Relaxed structures: NiSb3

The amount of Fe in NiSb3 was varied, by putting it in place of one Ni atom in cells of 32 and 16 atoms. In each cell the atoms and the lattice relaxed.

NiSb3 (Im-3), relaxed in WC (SIESTA):
{"group": "Im-3", "cell": {"a": 9.192}, "sites": [["Ni", "8c", 0.25, 0.25, 0.25], ["Sb", "24g", 0, 0.3358, 0.1589]]}

Fe substituting for Ni in NiSb3 (Im-3), 12.5% Fe, relaxed in PBE (our DFT code):
{"group": "R-3", "cell": {"a": 13.045, "c": 16.008}, "sites": [["Fe", "3a", 0, 0, 0], ["Ni", "3b", 0, 0, 0.5], ["Ni", "9d", 0, 0.5, 0.5], ["Ni", "9e", 0, 0.5, 0], ["Sb", "18f", 0.0065, 0.1681, 0.0848], ["Sb", "18f", 0.0069, 0.1722, 0.5845], ["Sb", "18f", 0.0539, 0.607, 0.3569], ["Sb", "18f", 0.0555, 0.6075, 0.8574]]}

Fe substituting for Ni in NiSb3 (Im-3), 12.5% Fe, relaxed in WC (SIESTA):
{"group": "R-3", "cell": {"a": 12.963, "c": 15.899}, "sites": [["Fe", "3a", 0, 0, 0], ["Ni", "3b", 0, 0, 0.5], ["Ni", "9d", 0, 0.5, 0.5], ["Ni", "9e", 0, 0.5, 0], ["Sb", "18f", 0.0061, 0.1676, 0.0853], ["Sb", "18f", 0.0065, 0.1713, 0.585], ["Sb", "18f", 0.055, 0.6074, 0.3572], ["Sb", "18f", 0.0564, 0.6078, 0.8578]]}

Fe substituting for Ni in NiSb3 (Im-3), 25% Fe, relaxed in PBE (our DFT code):
{"group": "R-3", "cell": {"a": 13.005, "c": 7.996}, "sites": [["Fe", "3b", 0, 0, 0.5], ["Ni", "9d", 0, 0.5, 0.5], ["Sb", "18f", 0.0069, 0.1683, 0.3299], ["Sb", "18f", 0.0548, 0.6074, 0.7856]]}

Fe substituting for Ni in NiSb3 (Im-3), 25% Fe, relaxed in r2SCAN (our DFT code):
{"group": "R-3", "cell": {"a": 12.908, "c": 7.942}, "sites": [["Fe", "3b", 0, 0, 0.5], ["Ni", "9d", 0, 0.5, 0.5], ["Sb", "18f", 0.0074, 0.169, 0.3299], ["Sb", "18f", 0.055, 0.6071, 0.7861]]}

Fe substituting for Ni in NiSb3 (Im-3), 25% Fe, relaxed in WC (SIESTA):
{"group": "R-3", "cell": {"a": 12.934, "c": 7.938}, "sites": [["Fe", "3b", 0, 0, 0.5], ["Ni", "9d", 0, 0.5, 0.5], ["Sb", "18f", 0.0066, 0.1677, 0.3291], ["Sb", "18f", 0.0554, 0.6076, 0.7851]]}
